Trigonal MoAsF6 from first principles

MoAsF6 was derived from MoBiF6 (R-3) by replacing Bi by As.

How was it computed?
Structure relaxed by r2SCAN in our DFT code. Relaxed separately: the hybrid HSE06 (our DFT code) and PBEsol (our DFT code).

Computing times, on virtual CPUs of a shared AMD EPYC server
Method | k-points | One run
r2SCAN (our DFT code) | 5×5×5 | 32 s on 1 CPU
PBEsol (our DFT code) | 5×5×5 | 20 s on 1 CPU
rSCAN (GPAW) | 5×5×5 | not given
TM (VASP) | 5×5×5 | not given
HSE06 (our DFT code) | 5×5×5 | 74 s on 2 CPUs
DD-r2SCANH (our DFT code) | 3×3×3 | 57 s on 1 CPU
PBEsol+DMFT (w2dynamics) | 8×8×8 | not given
One run is the wall time to compute the 8-atom cell from scratch, at fixed geometry with those k-points, plus any analysis of its bands, orbitals and charges, which differs between methods. One run of DD-r2SCANH (our DFT code) leaves out the run for its permittivity. DMFT's k-points and times are for primitive cells, which can have fewer atoms, and one run covers its bands and all the iterations of its loop.

Bulk MoAsF6 was computed with parallel spins. At its relaxed geometry under PBEsol, the lower of two antiparallel starts ends within 15 meV per magnetic atom, so the true order is left open.

Where are the atoms?
The crystal is trigonal (R-3). Its primitive cell in JSON:
{"lattice_angstrom": [[2.6018, 1.5022, 4.8187], [-2.6018, 1.5022, 4.8187], [0.0, -3.0043, 4.8187]], "species": ["F", "F", "F", "F", "F", "F", "Mo", "As"], "fractional": [[0.1116, 0.3877, 0.7497], [0.8884, 0.6123, 0.2503], [0.3877, 0.7497, 0.1116], [0.6123, 0.2503, 0.8884], [0.7497, 0.1116, 0.3877], [0.2503, 0.8884, 0.6123], [0.5, 0.5, 0.5], [0.0, 0.0, 0.0]]}

What does the calculation predict?
Property | r2SCAN | HSE06 | PBEsol
Band gap (eV) | 2.23 | 3.50 | 1.30
Formation energy (eV/atom) | −2.269 | −2.219 | −2.041
Spin moment per atom (μB) | 0.38 | 0.38 | 0.38
Volume per atom (Å³) | 14.12 | 15.60 | 14.55

In r2SCAN the valence edge is mainly Mo d and F p; the conduction edge is mainly Mo d and As p. The hybrid DD-r2SCANH in our DFT code disagrees on the band gap, giving 4.96 eV. Dynamical mean-field theory (PBEsol+DMFT in w2dynamics; U = 3.7 eV and J = 0.53 eV on Mo d; a static U of 2 eV on As p and 12 eV on F p) describes the paramagnet at 600 K. Such results depend on U and J, and a gap is typically 0.6 eV off. The paramagnet is an insulator, whose states are 91% Mo d just below the gap and 71% just above. It has a gap of about 2.2 eV and unscreened d moments of up to 2.9 μB.

What is known of its stability?
At 0 K, r2SCAN finds no imaginary vibration at the zone centre, though the machine-learned potential SevenNet-0 finds it unstable, with imaginary vibration at the zone centre (down to 89i cm⁻¹).